Relaxed structures: Ag2Cr2SnS6

Films of Ag2Cr2SnS6 were cut with (010) or (110) faces. Each has the bulk's composition, and bare surfaces. Indices refer to the conventional cell of the ordered crystal (C2/m). The in-plane lattice was held at the bulk's, and all atoms relaxed.

Ag2Cr2SnS6 (C2/m), spin-polarized, relaxed in PBEsol (VASP):
{"group": "C2/m", "cell": {"a": 6.136, "b": 10.689, "c": 7.567, "beta": 106.56}, "sites": [["Ag", "4g", 0, 0.1833, 0], ["Cr", "4h", 0, 0.3394, 0.5], ["S", "4i", 0.0854, 0.5, 0.3166], ["S", "8j", 0.1145, 0.1796, 0.3203], ["Sn", "2c", 0, 0, 0.5]]}

The (010) surface of Ag2Cr2SnS6 (C2/m), 10.7 Å film, spin-polarized, relaxed in r2SCAN (VASP):
22
Lattice="7.6375 0.0338 0 -1.7525 5.9474 0 0 0 22.2631" pbc="T T F"
S 4.573 2.181 6.529
S 1.312 3.8 6.529
Cr 3.819 0.017 6.997
Ag -0.876 2.974 7.01
Sn 2.942 2.991 8.268
S 2.212 0.562 8.511
S 3.673 5.419 8.511
Cr 3.819 0.017 10.245
S 4.497 2.334 10.296
Ag -0.876 2.974 10.28
S 1.388 3.648 10.296
Ag 0 0 11.983
S 2.264 0.674 11.968
Cr 2.942 2.991 12.019
S 3.621 5.307 11.968
S 4.549 2.445 13.752
S 1.336 3.536 13.752
Sn 3.819 0.017 13.995
Ag 0 0 15.253
Cr 2.942 2.991 15.266
S 2.188 0.826 15.734
S 3.697 5.155 15.734

The (010) surface of Ag2Cr2SnS6 (C2/m), 10.7 Å film, spin-polarized, relaxed in PBEsol (VASP):
22
Lattice="7.5696 0.0046 0 -1.7593 5.8786 0 0 0 22.2631" pbc="T T F"
S 4.543 2.121 6.564
S 1.267 3.762 6.564
Cr 3.785 0.002 7.066
Ag -0.88 2.939 7.084
Sn 2.905 2.942 8.293
S 2.196 0.5 8.562
S 3.614 5.384 8.562
Cr 3.785 0.002 10.255
S 4.449 2.283 10.327
Ag -0.88 2.939 10.283
S 1.361 3.6 10.327
S 2.241 0.661 11.936
S 3.569 5.222 11.936
Ag 0 0 11.98
Cr 2.905 2.942 12.008
S 4.494 2.444 13.701
S 1.317 3.439 13.701
Sn 3.785 0.002 13.97
Ag 0 0 15.18
Cr 2.905 2.942 15.197
S 2.147 0.823 15.699
S 3.663 5.061 15.699

The (110) surface of Ag2Cr2SnS6 (C2/m), 10.3 Å film, spin-polarized, relaxed in r2SCAN (VASP):
22
Lattice="7.6375 0.0163 0 -0.8762 6.1654 0 0 0 22.4272" pbc="T T F"
S 1.43 1.577 6.464
S 3.5 4.39 6.961
Cr 1.865 6.066 7.167
Ag 5.654 4.792 7.847
Sn 2.08 2.907 8.447
S 0.342 4.814 8.372
S 3.599 0.903 9.044
Ag 5.901 1.071 9.525
S 0.497 1.531 10.074
Cr 1.135 5.823 10.437
S 2.71 4.032 10.671
S -0.39 4.562 11.756
Cr 1.185 2.771 11.991
S 2.698 0.897 12.353
Ag 4.932 1.374 12.902
S 7.234 1.541 13.383
Sn 0.239 5.686 13.98
S 1.978 3.78 14.055
Ag 4.303 3.818 14.58
Cr 0.454 2.528 15.26
S 6.457 4.22 15.466
S 1.766 0.851 15.963

The (110) surface of Ag2Cr2SnS6 (C2/m), 10.3 Å film, spin-polarized, relaxed in PBEsol (VASP):
22
Lattice="7.5696 0.0022 0 -0.8797 6.0999 0 0 0 22.4272" pbc="T T F"
S 1.481 1.554 6.452
S 3.466 4.387 6.988
Cr 1.838 6.008 7.237
Ag 5.589 4.784 7.891
S 0.318 4.79 8.415
Sn 2.066 2.879 8.463
S 3.566 0.86 9.104
Ag 5.84 0.997 9.618
S 0.494 1.492 10.102
Cr 1.11 5.755 10.452
S 2.668 4.005 10.699
S -0.385 4.491 11.728
Cr 1.173 2.741 11.975
S 2.669 0.903 12.325
Ag 4.893 1.401 12.81
S 7.166 1.538 13.323
S 1.966 3.705 14.012
Sn 0.218 5.617 13.964
Ag 4.264 3.714 14.537
Cr 0.445 2.488 15.19
S 6.387 4.111 15.439
S 1.682 0.842 15.975
